Relaxed structures: BaPdGe3

Hydrostatic pressure was applied to BaPdGe3. The atoms and the lattice relaxed at each pressure.

BaPdGe3 (I4mm), relaxed in LDA (GPAW):
{"group": "I4mm", "cell": {"a": 4.507, "c": 10.158}, "sites": [["Ba", "2a", 0, 0, 0.9984], ["Ge", "2a", 0, 0, 0.3971], ["Ge", "4b", 0, 0.5, 0.2517], ["Pd", "2a", 0, 0, 0.6454]]}

BaPdGe3 (I4mm), relaxed in r2SCAN-L (VASP):
{"group": "I4mm", "cell": {"a": 4.623, "c": 10.383}, "sites": [["Ba", "2a", 0, 0, 0.9996], ["Ge", "2a", 0, 0, 0.3942], ["Ge", "4b", 0, 0.5, 0.2523], ["Pd", "2a", 0, 0, 0.646]]}

BaPdGe3 (I4mm), relaxed in SCAN (GPAW):
{"group": "I4mm", "cell": {"a": 4.568, "c": 10.294}, "sites": [["Ba", "2a", 0, 0, 0.999], ["Ge", "2a", 0, 0, 0.3965], ["Ge", "4b", 0, 0.5, 0.2513], ["Pd", "2a", 0, 0, 0.6461]]}

BaPdGe3 (I4mm), relaxed in HSE06 (our DFT code):
{"group": "I4mm", "cell": {"a": 4.566, "c": 10.391}, "sites": [["Ba", "2a", 0, 0, 0.9991], ["Ge", "2a", 0, 0, 0.3955], ["Ge", "4b", 0, 0.5, 0.252], ["Pd", "2a", 0, 0, 0.6456]]}

BaPdGe3 (I4mm), relaxed in optB88-vdW (CP2K):
{"group": "I4mm", "cell": {"a": 4.702, "c": 10.532}, "sites": [["Ba", "2a", 0, 0, 0.9999], ["Ge", "2a", 0, 0, 0.3966], ["Ge", "4b", 0, 0.5, 0.251], ["Pd", "2a", 0, 0, 0.6457]]}

BaPdGe3 (I4mm), at 0.5 GPa, relaxed in r2SCAN (our DFT code):
{"group": "I4mm", "cell": {"a": 4.579, "c": 10.334}, "sites": [["Ba", "2a", 0, 0, 0.9995], ["Ge", "2a", 0, 0, 0.3942], ["Ge", "4b", 0, 0.5, 0.2523], ["Pd", "2a", 0, 0, 0.6459]]}

BaPdGe3 (I4mm), at 0.5 GPa, relaxed in PBEsol (our DFT code):
{"group": "I4mm", "cell": {"a": 4.532, "c": 10.225}, "sites": [["Ba", "2a", 0, 0, 0.9985], ["Ge", "2a", 0, 0, 0.3966], ["Ge", "4b", 0, 0.5, 0.2522], ["Pd", "2a", 0, 0, 0.6449]]}

BaPdGe3 (I4mm), at 0.5 GPa, relaxed in LDA (GPAW):
{"group": "I4mm", "cell": {"a": 4.499, "c": 10.139}, "sites": [["Ba", "2a", 0, 0, 0.9984], ["Ge", "2a", 0, 0, 0.397], ["Ge", "4b", 0, 0.5, 0.2518], ["Pd", "2a", 0, 0, 0.6453]]}

BaPdGe3 (I4mm), at 0.5 GPa, relaxed in r2SCAN-L (VASP):
{"group": "I4mm", "cell": {"a": 4.612, "c": 10.359}, "sites": [["Ba", "2a", 0, 0, 0.9996], ["Ge", "2a", 0, 0, 0.3943], ["Ge", "4b", 0, 0.5, 0.2523], ["Pd", "2a", 0, 0, 0.6457]]}

BaPdGe3 (I4mm), at 0.5 GPa, relaxed in SCAN (GPAW):
{"group": "I4mm", "cell": {"a": 4.559, "c": 10.272}, "sites": [["Ba", "2a", 0, 0, 0.9991], ["Ge", "2a", 0, 0, 0.3966], ["Ge", "4b", 0, 0.5, 0.2514], ["Pd", "2a", 0, 0, 0.6458]]}

BaPdGe3 (I4mm), at 0.5 GPa, relaxed in HSE06 (our DFT code):
{"group": "I4mm", "cell": {"a": 4.557, "c": 10.367}, "sites": [["Ba", "2a", 0, 0, 0.9992], ["Ge", "2a", 0, 0, 0.3955], ["Ge", "4b", 0, 0.5, 0.2521], ["Pd", "2a", 0, 0, 0.6453]]}

BaPdGe3 (I4mm), at 1 GPa, relaxed in r2SCAN (our DFT code):
{"group": "I4mm", "cell": {"a": 4.569, "c": 10.312}, "sites": [["Ba", "2a", 0, 0, 0.9995], ["Ge", "2a", 0, 0, 0.3943], ["Ge", "4b", 0, 0.5, 0.2524], ["Pd", "2a", 0, 0, 0.6457]]}

BaPdGe3 (I4mm), at 1 GPa, relaxed in PBEsol (our DFT code):
{"group": "I4mm", "cell": {"a": 4.523, "c": 10.206}, "sites": [["Ba", "2a", 0, 0, 0.9985], ["Ge", "2a", 0, 0, 0.3966], ["Ge", "4b", 0, 0.5, 0.2522], ["Pd", "2a", 0, 0, 0.6447]]}

BaPdGe3 (I4mm), at 1 GPa, relaxed in LDA (GPAW):
{"group": "I4mm", "cell": {"a": 4.49, "c": 10.121}, "sites": [["Ba", "2a", 0, 0, 0.9985], ["Ge", "2a", 0, 0, 0.397], ["Ge", "4b", 0, 0.5, 0.2518], ["Pd", "2a", 0, 0, 0.6451]]}

BaPdGe3 (I4mm), at 1 GPa, relaxed in r2SCAN-L (VASP):
{"group": "I4mm", "cell": {"a": 4.602, "c": 10.335}, "sites": [["Ba", "2a", 0, 0, 0.9996], ["Ge", "2a", 0, 0, 0.3943], ["Ge", "4b", 0, 0.5, 0.2524], ["Pd", "2a", 0, 0, 0.6455]]}

BaPdGe3 (I4mm), at 1 GPa, relaxed in SCAN (GPAW):
{"group": "I4mm", "cell": {"a": 4.55, "c": 10.252}, "sites": [["Ba", "2a", 0, 0, 0.9991], ["Ge", "2a", 0, 0, 0.3967], ["Ge", "4b", 0, 0.5, 0.2514], ["Pd", "2a", 0, 0, 0.6457]]}

BaPdGe3 (I4mm), at 1 GPa, relaxed in HSE06 (our DFT code):
{"group": "I4mm", "cell": {"a": 4.547, "c": 10.343}, "sites": [["Ba", "2a", 0, 0, 0.9992], ["Ge", "2a", 0, 0, 0.3956], ["Ge", "4b", 0, 0.5, 0.2522], ["Pd", "2a", 0, 0, 0.6451]]}

BaPdGe3 (I4mm), at 2 GPa, relaxed in r2SCAN (our DFT code):
{"group": "I4mm", "cell": {"a": 4.551, "c": 10.27}, "sites": [["Ba", "2a", 0, 0, 0.9996], ["Ge", "2a", 0, 0, 0.3944], ["Ge", "4b", 0, 0.5, 0.2525], ["Pd", "2a", 0, 0, 0.6453]]}

BaPdGe3 (I4mm), at 2 GPa, relaxed in PBEsol (our DFT code):
{"group": "I4mm", "cell": {"a": 4.505, "c": 10.169}, "sites": [["Ba", "2a", 0, 0, 0.9986], ["Ge", "2a", 0, 0, 0.3966], ["Ge", "4b", 0, 0.5, 0.2524], ["Pd", "2a", 0, 0, 0.6444]]}

BaPdGe3 (I4mm), at 2 GPa, relaxed in LDA (GPAW):
{"group": "I4mm", "cell": {"a": 4.474, "c": 10.085}, "sites": [["Ba", "2a", 0, 0, 0.9985], ["Ge", "2a", 0, 0, 0.397], ["Ge", "4b", 0, 0.5, 0.252], ["Pd", "2a", 0, 0, 0.6448]]}

BaPdGe3 (I4mm), at 2 GPa, relaxed in r2SCAN-L (VASP):
{"group": "I4mm", "cell": {"a": 4.582, "c": 10.289}, "sites": [["Ba", "2a", 0, 0, 0.9998], ["Ge", "2a", 0, 0, 0.3943], ["Ge", "4b", 0, 0.5, 0.2526], ["Pd", "2a", 0, 0, 0.6451]]}

BaPdGe3 (I4mm), at 2 GPa, relaxed in SCAN (GPAW):
{"group": "I4mm", "cell": {"a": 4.531, "c": 10.215}, "sites": [["Ba", "2a", 0, 0, 0.9991], ["Ge", "2a", 0, 0, 0.3968], ["Ge", "4b", 0, 0.5, 0.2516], ["Pd", "2a", 0, 0, 0.6453]]}

BaPdGe3 (I4mm), at 2 GPa, relaxed in HSE06 (our DFT code):
{"group": "I4mm", "cell": {"a": 4.529, "c": 10.299}, "sites": [["Ba", "2a", 0, 0, 0.9992], ["Ge", "2a", 0, 0, 0.3957], ["Ge", "4b", 0, 0.5, 0.2523], ["Pd", "2a", 0, 0, 0.6447]]}

BaPdGe3 (I4mm), at 2 GPa, relaxed in optB88-vdW (CP2K):
{"group": "I4mm", "cell": {"a": 4.653, "c": 10.428}, "sites": [["Ba", "2a", 0, 0, 0.0001], ["Ge", "2a", 0, 0, 0.3965], ["Ge", "4b", 0, 0.5, 0.2514], ["Pd", "2a", 0, 0, 0.6449]]}
